Computed properties of Hf3Zr3VBi2 (P-62m)

The starting structure is a calculated one from the Open Quantum Materials Database.

Method
Structure relaxed by r2SCAN in our DFT code. Relaxed separately: the hybrid HSE06 (our DFT code), PBEsol (our DFT code) and the machine-learned potential PET-OMat-S.

Computing times, on virtual CPUs of a shared AMD EPYC server
Method | k-points | One run
r2SCAN (our DFT code) | 5×5×8 | 61 s on 1 CPU
r2SCAN (VASP) | 5×5×8 | not given
PBEsol (our DFT code) | 5×5×8 | 56 s on 1 CPU
r2SCAN+SOC (our DFT code) | 5×5×8 | 96 s on 2 CPUs
HSE06 (our DFT code) | 5×5×8 | 89 s on 8 CPUs
HSE12 (our DFT code) | 5×5×8 | 72 s on 8 CPUs
PET-OMat-S | n/a | under 1 s on 1 CPU
PBEsol+DMFT (w2dynamics) | 8×6×6 | not given
One run is the wall time to compute the 9-atom cell from scratch, at fixed geometry with those k-points, plus any analysis of its bands, orbitals and charges, which differs between methods. DMFT's k-points and times are for primitive cells, which can have fewer atoms, and one run covers its bands and all the iterations of its loop.

HSE06 tends to make a metal's bands too wide and its moments too large, so a GGA is often nearer to measurement. The density of states is a broadened average over interpolated bands, and can be 20% or more from the value at the Fermi level itself.

Structure
Hexagonal, P-62m (No. 189), with a = 7.807 Å, c = 3.817 Å
V 1b (0, 0, 1/2)
Zr 3g (0, 0.3893, 1/2)
Hf 3f (0, 0.7651, 0)
Bi 2c (1/3, 2/3, 0)

Properties
Method | Formation energy (eV/atom) | Volume per atom (Å³) | Bulk modulus (GPa) | Density of states at E_F (states/eV per atom)
r2SCAN | −0.262 | 22.39 | n/a | 0.79
HSE06 | −0.287 | 22.25 | n/a | 0.65
PBEsol | −0.250 | 21.72 | n/a | 0.80
PET-OMat-S | −0.205 | 22.66 | 95 | n/a

It has no band gap in r2SCAN, and the states at the Fermi level are mainly Zr d, Hf d and V d. It has none in HSE06 or HSE12 either. Dynamical mean-field theory (PBEsol+DMFT in w2dynamics; U = 4.9 eV and J = 0.64 eV on V d) describes the paramagnet at 600 K. Such results depend on U and J. The paramagnet is a Fermi liquid. It has a mass enhancement of 1.1 and no large unscreened d moment.

Stability
At 0 K, PET-OMat-S finds no imaginary vibration in a supercell of 18 atoms.